Relaxed structures: Hf3Ru3GeSi2

In Hf3Ru3GeSi2, every Hf atom was replaced by Ti, Zr or Ta. Each began in the structure of Hf3Ru3GeSi2, and the atoms and the lattice relaxed within its symmetry.

Hf3Ru3GeSi2 (P-62m), unstable to distortion according to a learned potential, relaxed in PBEsol:
{"group": "P-62m", "cell": {"a": 6.58, "c": 3.736}, "sites": [["Ge", "1a", 0, 0, 0], ["Hf", "3f", 0, 0.4209, 0], ["Ru", "3g", 0, 0.7502, 0.5], ["Si", "2d", "1/3", "2/3", 0.5]]}

Ti3Ru3GeSi2 (P-62m), unstable to distortion according to a learned potential, relaxed in PBEsol:
{"group": "P-62m", "cell": {"a": 6.414, "c": 3.615}, "sites": [["Ge", "1a", 0, 0, 0], ["Ru", "3g", 0, 0.7442, 0.5], ["Si", "2d", "1/3", "2/3", 0.5], ["Ti", "3f", 0, 0.4236, 0]]}

Zr3Ru3GeSi2 (P-62m), unstable to distortion according to a learned potential, relaxed in r2SCAN:
{"group": "P-62m", "cell": {"a": 6.664, "c": 3.779}, "sites": [["Ge", "1a", 0, 0, 0], ["Ru", "3g", 0, 0.7512, 0.5], ["Si", "2d", "1/3", "2/3", 0.5], ["Zr", "3f", 0, 0.4203, 0]]}

Zr3Ru3GeSi2 (P-62m), unstable to distortion according to a learned potential, relaxed in PBEsol:
{"group": "P-62m", "cell": {"a": 6.623, "c": 3.755}, "sites": [["Ge", "1a", 0, 0, 0], ["Ru", "3g", 0, 0.7515, 0.5], ["Si", "2d", "1/3", "2/3", 0.5], ["Zr", "3f", 0, 0.42, 0]]}

Ta3Ru3GeSi2 (P-62m), relaxed in PBEsol:
{"group": "P-62m", "cell": {"a": 6.314, "c": 3.829}, "sites": [["Ge", "1a", 0, 0, 0], ["Ru", "3g", 0, 0.7479, 0.5], ["Si", "2d", "1/3", "2/3", 0.5], ["Ta", "3f", 0, 0.4274, 0]]}

Ta3Ru3GeSi2 (P-62m), held on the lattice of Hf3Ru3GeSi2, relaxed in r2SCAN:
{"group": "P-62m", "cell": {"a": 6.614, "c": 3.753}, "sites": [["Ge", "1a", 0, 0, 0], ["Ru", "3g", 0, 0.7454, 0.5], ["Si", "2d", "1/3", "2/3", 0.5], ["Ta", "3f", 0, 0.4231, 0]]}

Ta3Ru3GeSi2 (P-62m), held on the lattice of Hf3Ru3GeSi2, relaxed in PBEsol:
{"group": "P-62m", "cell": {"a": 6.58, "c": 3.736}, "sites": [["Ge", "1a", 0, 0, 0], ["Ru", "3g", 0, 0.7469, 0.5], ["Si", "2d", "1/3", "2/3", 0.5], ["Ta", "3f", 0, 0.4213, 0]]}
